Tetragonal ScCuCr2S4 from first principles

The starting structure is that of CaFeO2 (P4/mmm), with O replaced by S and Fe replaced by Cr and Ca replaced by equal parts of Cu and Sc in one ordered arrangement.

Method
r2SCAN: meta-GGA DFT (VASP), gave the structure
HSE06: hybrid DFT (VASP), at the r2SCAN geometry
PBE: plane-wave DFT (GPAW), relaxed for itself
MACE-MPA-0: machine-learned potential, relaxed for itself

Computing times, on virtual CPUs of a shared server
Method | k-points | One run
r2SCAN (VASP) | 4×4×4 | not given
r2SCAN (GPAW) | 4×4×4 | 52 min on 8 CPUs
PBE (GPAW) | 4×4×4 | 4.9 min on 8 CPUs
HSE06 (VASP) | 2×2×2 | not given
MACE-MPA-0 | n/a | under 1 s on 1 CPU
One run is the wall time to compute the 16-atom cell from scratch, at fixed geometry with those k-points, plus any analysis of its bands, orbitals and charges, which differs between methods.

A machine-learned potential finds that this structure, once disturbed, distorts and gains at least 109 meV per atom. The formation energy's elemental references include the S8 molecule. Bulk ScCuCr2S4 was computed with one antiparallel order, which can lower its symmetry. At its relaxed geometry under PBE, the parallel order ends about 35 meV per magnetic atom higher, and no other order was tried. That test may not hold for r2SCAN, which finds much larger moments.

Structure
{"space_group": "P4/mmm (No. 123)", "abc_angstrom": [4.471, 4.471, 6.671], "angles": [90, 90, 90], "sites": [["S", "4i", 0, 0.5, 0.2462], ["Sc", "1c", 0.5, 0.5, 0], ["Cr", "2g", 0, 0, 0.1392], ["Cu", "1d", 0.5, 0.5, 0.5]]}

Properties
Property | r2SCAN | HSE06 | PBE | MACE-MPA-0
Band gap (eV) | 0.00 | 0.58 | 0.00 | n/a
Formation energy (eV/atom) | −0.761 | n/a | −0.642 | −0.530
Volume per atom (Å³) | 16.67 | n/a | 16.60 | 16.94

It has no band gap in r2SCAN.

Stability
At 0 K, MACE-MPA-0 finds it unstable, with imaginary vibration at the zone centre (down to 206i cm⁻¹).